Orthorhombic Y3Fe4Sn4 from first principles

The starting structure is that of Ce3Cu4Sn4 (Immm), with Cu replaced by Fe, and Ce replaced by Y.

VASP relaxed the atoms and the lattice in PBE, with PBE PAW potentials (Fe_pv, Y_sv, Sn_d), a 520 eV cutoff, Gaussian smearing of 0.1 eV and 6×6×6 k-points along the computed cell's own vectors. The spins are collinear and spin–orbit coupling is left out, so no moment has an orbital part. An atom's moment is the part within a sphere round it, so the atoms' moments needn't add up to the cell's. In a test, such moments on V to Ni lay typically 0.2 to 0.4 μB from measured ordered moments. In a test, a search of spin orders like the one below ended with antiparallel spins for three in four known antiferromagnets, and with parallel ones for seven in eight ferromagnets.

Computing times, on virtual CPUs of a shared Intel Xeon server
Method | k-points | Work | Runs | Total CPU time
PBE (VASP) | 6×6×6 | 1 cell of 11 atoms, relaxed | 7 | 16 h
A total includes any relaxation, mostly from another method's geometry, and further runs for band edges, spin states, other properties or references, whose cells and meshes can differ.

The PBE formation energy is against the pure elements, each relaxed by the same method, and has no fitted corrections. In a test on known compounds, such values lay typically 0.05 eV per atom from measured enthalpies, and over 0.18 in one case of ten. It doesn't show whether the crystal is stable against other compounds.

The crystal is orthorhombic, Immm (No. 71), with a = 4.590 Å, b = 6.936 Å, c = 14.381 Å. These and the sites are of the conventional cell, and the computed one has 11 atoms.

Element | Site | Position | Spin moment in PBE (μB)
Fe | 8l | 0, 0.1704, 0.3258 | 2.38
Y | 4i | 0, 0, 0.1311 | −0.08
Y | 2d | 0, 1/2, 0 | −0.02
Sn | 4j | 0, 1/2, 0.2199 | −0.05
Sn | 4h | 1/2, 0.2081, 0 | −0.01

Net spin moment of the 11-atom cell: PBE gives 9.30 μB
Formation energy: PBE gives −0.298 eV/atom
Volume: PBE gives 20.81 Å³ per atom

In PBE the state given has parallel spins, and no gap or one of under 0.1 eV. Its spins started with sizes of 3 μB on Fe. The crystal was first relaxed from a start with parallel spins, and two other patterns of signs were then tried at that geometry. The first state is the one given. The nearest other had antiparallel spins that cancel, and lay 8 meV per atom of Fe above it. So small a difference leaves the true order open. The relaxation kept the symmetry of the atoms and their starting spins. Any distortions of under 0.02 Å were then averaged out.